Relaxed structures: MnO2

In MnO2, every Mn atom was replaced by V or W. Each began in the structure of MnO2, and the atoms and the lattice relaxed within its symmetry.

WO2 (P42/mnm), held on the lattice of MnO2, relaxed in PBEsol (VASP):
{"group": "P4_2/mnm", "cell": {"a": 4.376, "c": 2.831}, "sites": [["O", "4g", 0.206, 0.206, 0.5], ["W", "2a", 0, 0, 0]]}
